Relaxed structures: CuGaSiO4

Biaxial strain was applied to CuGaSiO4 in the (001) plane. Positive strain is tensile. Indices refer to the conventional cell of the ordered crystal (Cc). The atoms and the rest of the lattice relaxed, so that the only stress is the imposed one.

CuGaSiO4 (Cc), relaxed in r2SCAN+D4:
{"group": "Cc", "cell": {"a": 6.009, "b": 10.32, "c": 5.66, "beta": 117.41}, "sites": [["Cu", "4a", 0.0953, 0.0642, 0.0598], ["Ga", "4a", 0.4131, 0.167, 0.908], ["O", "4a", 0.0483, 0.2806, 0.1911], ["O", "4a", 0.1436, 0.2937, 0.7745], ["O", "4a", 0.3886, 0.4499, 0.1909], ["O", "4a", 0.4088, 0.0138, 0.3556], ["Si", "4a", 0.1273, 0.3795, 0.0199]]}

CuGaSiO4 (Cc), -1% biaxial strain in the (001) plane, relaxed in r2SCAN:
{"group": "Cc", "cell": {"a": 5.959, "b": 10.296, "c": 5.695, "beta": 117.11}, "sites": [["Cu", "4a", 0.094, 0.0648, 0.0583], ["Ga", "4a", 0.4152, 0.167, 0.9102], ["O", "4a", 0.0479, 0.2802, 0.1904], ["O", "4a", 0.1443, 0.2941, 0.7755], ["O", "4a", 0.3891, 0.4501, 0.191], ["O", "4a", 0.4077, 0.0138, 0.3552], ["Si", "4a", 0.1269, 0.3795, 0.0194]]}

CuGaSiO4 (Cc), -1% biaxial strain in the (001) plane, relaxed in PBE:
{"group": "Cc", "cell": {"a": 5.987, "b": 10.62, "c": 5.771, "beta": 117.21}, "sites": [["Cu", "4a", 0.4042, 0.0599, 0.948], ["Ga", "4a", 0.0853, 0.1646, 0.0866], ["O", "4a", 0.0926, 0.0154, 0.6472], ["O", "4a", 0.1097, 0.4497, 0.8118], ["O", "4a", 0.3561, 0.2938, 0.2202], ["O", "4a", 0.453, 0.2847, 0.8065], ["Si", "4a", 0.3741, 0.3792, 0.9798]]}

CuGaSiO4 (Cc), -1% biaxial strain in the (001) plane, relaxed in r2SCAN+D4:
{"group": "Cc", "cell": {"a": 5.949, "b": 10.22, "c": 5.68, "beta": 117.04}, "sites": [["Cu", "4a", 0.0927, 0.0664, 0.0594], ["Ga", "4a", 0.4157, 0.1675, 0.9099], ["O", "4a", 0.049, 0.2788, 0.1903], ["O", "4a", 0.1447, 0.294, 0.7746], ["O", "4a", 0.3886, 0.4508, 0.1915], ["O", "4a", 0.4071, 0.0138, 0.3549], ["Si", "4a", 0.1271, 0.3795, 0.0193]]}

CuGaSiO4 (Cc), -0.5% biaxial strain in the (001) plane, relaxed in r2SCAN:
{"group": "Cc", "cell": {"a": 5.989, "b": 10.348, "c": 5.685, "beta": 117.3}, "sites": [["Cu", "4a", 0.0953, 0.0635, 0.0582], ["Ga", "4a", 0.4139, 0.1668, 0.9094], ["O", "4a", 0.0476, 0.2813, 0.191], ["O", "4a", 0.1437, 0.2939, 0.7755], ["O", "4a", 0.3891, 0.4497, 0.1906], ["O", "4a", 0.4085, 0.0138, 0.3554], ["Si", "4a", 0.1269, 0.3795, 0.0198]]}

CuGaSiO4 (Cc), -0.5% biaxial strain in the (001) plane, relaxed in PBE:
{"group": "Cc", "cell": {"a": 6.017, "b": 10.673, "c": 5.762, "beta": 117.39}, "sites": [["Cu", "4a", 0.4029, 0.0588, 0.9485], ["Ga", "4a", 0.0864, 0.1643, 0.087], ["O", "4a", 0.092, 0.0155, 0.647], ["O", "4a", 0.1098, 0.4493, 0.8125], ["O", "4a", 0.3568, 0.2937, 0.22], ["O", "4a", 0.4531, 0.2858, 0.8055], ["Si", "4a", 0.3741, 0.3793, 0.9795]]}

CuGaSiO4 (Cc), -0.5% biaxial strain in the (001) plane, relaxed in r2SCAN+D4:
{"group": "Cc", "cell": {"a": 5.979, "b": 10.272, "c": 5.669, "beta": 117.23}, "sites": [["Cu", "4a", 0.094, 0.0653, 0.0597], ["Ga", "4a", 0.4143, 0.1672, 0.9089], ["O", "4a", 0.0487, 0.2797, 0.1908], ["O", "4a", 0.1441, 0.2939, 0.7745], ["O", "4a", 0.3887, 0.4503, 0.1912], ["O", "4a", 0.408, 0.0138, 0.3553], ["Si", "4a", 0.1272, 0.3795, 0.0196]]}

CuGaSiO4 (Cc), +0.5% biaxial strain in the (001) plane, relaxed in r2SCAN:
{"group": "Cc", "cell": {"a": 6.05, "b": 10.452, "c": 5.668, "beta": 117.69}, "sites": [["Cu", "4a", 0.0981, 0.061, 0.0577], ["Ga", "4a", 0.4118, 0.1663, 0.9081], ["O", "4a", 0.047, 0.2834, 0.1922], ["O", "4a", 0.1425, 0.2936, 0.7759], ["O", "4a", 0.3888, 0.4488, 0.1897], ["O", "4a", 0.41, 0.0138, 0.3559], ["Si", "4a", 0.1268, 0.3795, 0.0205]]}

CuGaSiO4 (Cc), +0.5% biaxial strain in the (001) plane, relaxed in PBE:
{"group": "Cc", "cell": {"a": 6.078, "b": 10.78, "c": 5.745, "beta": 117.75}, "sites": [["Cu", "4a", 0.4003, 0.0568, 0.9493], ["Ga", "4a", 0.0882, 0.1639, 0.0878], ["O", "4a", 0.0907, 0.0155, 0.6467], ["O", "4a", 0.1101, 0.4486, 0.8137], ["O", "4a", 0.3581, 0.2935, 0.2196], ["O", "4a", 0.4533, 0.2881, 0.804], ["Si", "4a", 0.3741, 0.3795, 0.9788]]}

CuGaSiO4 (Cc), +0.5% biaxial strain in the (001) plane, relaxed in r2SCAN+D4:
{"group": "Cc", "cell": {"a": 6.039, "b": 10.375, "c": 5.65, "beta": 117.61}, "sites": [["Cu", "4a", 0.0967, 0.063, 0.0597], ["Ga", "4a", 0.412, 0.1668, 0.9073], ["O", "4a", 0.0479, 0.2816, 0.1916], ["O", "4a", 0.143, 0.2936, 0.7747], ["O", "4a", 0.3886, 0.4493, 0.1905], ["O", "4a", 0.4096, 0.0138, 0.3559], ["Si", "4a", 0.1272, 0.3795, 0.0203]]}

CuGaSiO4 (Cc), +1% biaxial strain in the (001) plane, relaxed in r2SCAN:
{"group": "Cc", "cell": {"a": 6.08, "b": 10.504, "c": 5.66, "beta": 117.89}, "sites": [["Cu", "4a", 0.4006, 0.0597, 0.9427], ["Ga", "4a", 0.0891, 0.1661, 0.0924], ["O", "4a", 0.0893, 0.0138, 0.6438], ["O", "4a", 0.1114, 0.4484, 0.8108], ["O", "4a", 0.3581, 0.2935, 0.2239], ["O", "4a", 0.4533, 0.2844, 0.8072], ["Si", "4a", 0.3733, 0.3796, 0.9792]]}

CuGaSiO4 (Cc), +1% biaxial strain in the (001) plane, relaxed in PBE:
{"group": "Cc", "cell": {"a": 6.108, "b": 10.834, "c": 5.737, "beta": 117.93}, "sites": [["Cu", "4a", 0.399, 0.0558, 0.9498], ["Ga", "4a", 0.089, 0.1637, 0.0882], ["O", "4a", 0.0902, 0.0156, 0.6465], ["O", "4a", 0.1104, 0.4482, 0.8143], ["O", "4a", 0.3588, 0.2934, 0.2194], ["O", "4a", 0.4535, 0.2892, 0.8033], ["Si", "4a", 0.3742, 0.3797, 0.9785]]}

CuGaSiO4 (Cc), +1% biaxial strain in the (001) plane, relaxed in r2SCAN+D4:
{"group": "Cc", "cell": {"a": 6.069, "b": 10.427, "c": 5.642, "beta": 117.8}, "sites": [["Cu", "4a", 0.4019, 0.0617, 0.9405], ["Ga", "4a", 0.089, 0.1666, 0.0934], ["O", "4a", 0.0896, 0.0137, 0.6438], ["O", "4a", 0.1116, 0.4489, 0.8099], ["O", "4a", 0.3576, 0.2934, 0.2252], ["O", "4a", 0.4524, 0.2826, 0.8079], ["Si", "4a", 0.3728, 0.3795, 0.9794]]}

CuGaSiO4 (Cc), +1% biaxial strain in the (001) plane, other dimensions held, relaxed in r2SCAN:
{"group": "Cc", "cell": {"a": 6.08, "b": 10.504, "c": 5.689, "beta": 117.73}, "sites": [["Cu", "4a", 0.0992, 0.0587, 0.0557], ["Ga", "4a", 0.4127, 0.1663, 0.9092], ["O", "4a", 0.0461, 0.2848, 0.1925], ["O", "4a", 0.1424, 0.2936, 0.7772], ["O", "4a", 0.388, 0.4485, 0.1891], ["O", "4a", 0.4102, 0.0139, 0.3556], ["Si", "4a", 0.1263, 0.3797, 0.0206]]}

CuGaSiO4 (Cc), +1% biaxial strain in the (001) plane, other dimensions held, relaxed in PBE:
{"group": "Cc", "cell": {"a": 6.108, "b": 10.834, "c": 5.766, "beta": 117.81}, "sites": [["Cu", "4a", 0.3993, 0.0551, 0.9511], ["Ga", "4a", 0.0873, 0.1638, 0.0868], ["O", "4a", 0.0907, 0.0156, 0.647], ["O", "4a", 0.1109, 0.4484, 0.8143], ["O", "4a", 0.3583, 0.2936, 0.2184], ["O", "4a", 0.454, 0.2896, 0.8037], ["Si", "4a", 0.3745, 0.3798, 0.9787]]}

CuGaSiO4 (Cc), +1% biaxial strain in the (001) plane, other dimensions held, relaxed in r2SCAN+D4:
{"group": "Cc", "cell": {"a": 6.069, "b": 10.427, "c": 5.672, "beta": 117.65}, "sites": [["Cu", "4a", 0.0979, 0.0606, 0.0578], ["Ga", "4a", 0.413, 0.1668, 0.9083], ["O", "4a", 0.047, 0.283, 0.1918], ["O", "4a", 0.1429, 0.2935, 0.7761], ["O", "4a", 0.3877, 0.449, 0.19], ["O", "4a", 0.4099, 0.0138, 0.3557], ["Si", "4a", 0.1267, 0.3796, 0.0204]]}
